Relaxed structures: InAs

One point defect at a time was put into InAs: As vacancy; In-on-As antisite; Cu interstitial. The perfect cell has 32 atoms. Its lattice was held, and the atoms relaxed.

A neutral In-on-As antisite in InAs (F-43m), 32-atom cell, relaxed in PBE:
{"group": "I-43m", "cell": {"a": 12.374}, "sites": [["As", "6b", 0, 0, 0.5], ["As", "24g", 0.0002, 0.2517, 0.2517], ["In", "2a", 0, 0, 0], ["In", "8c", 0.13, 0.13, 0.87], ["In", "24g", 0.1239, 0.1239, 0.3745]]}

A neutral Cu interstitial in InAs (F-43m), 32-atom cell, relaxed in PBE:
{"group": "R3m", "cell": {"a": 17.499, "c": 10.716}, "sites": [["As", "3a", 0, 0, 0.2451], ["As", "9b", 0.0031, 0.5015, 0.2444], ["As", "9b", 0.083, 0.1659, 0.9133], ["As", "9b", 0.1667, 0.0834, 0.5762], ["As", "18c", 0.083, 0.4162, 0.9117], ["Cu", "3a", 0, 0, 0.9282], ["In", "3a", 0, 0, 0.4955], ["In", "9b", 0.0835, 0.167, 0.1643], ["In", "9b", 0.1679, 0.3357, 0.8261], ["In", "9b", 0.1726, 0.0863, 0.8242], ["In", "18c", 0.0837, 0.416, 0.1609]]}
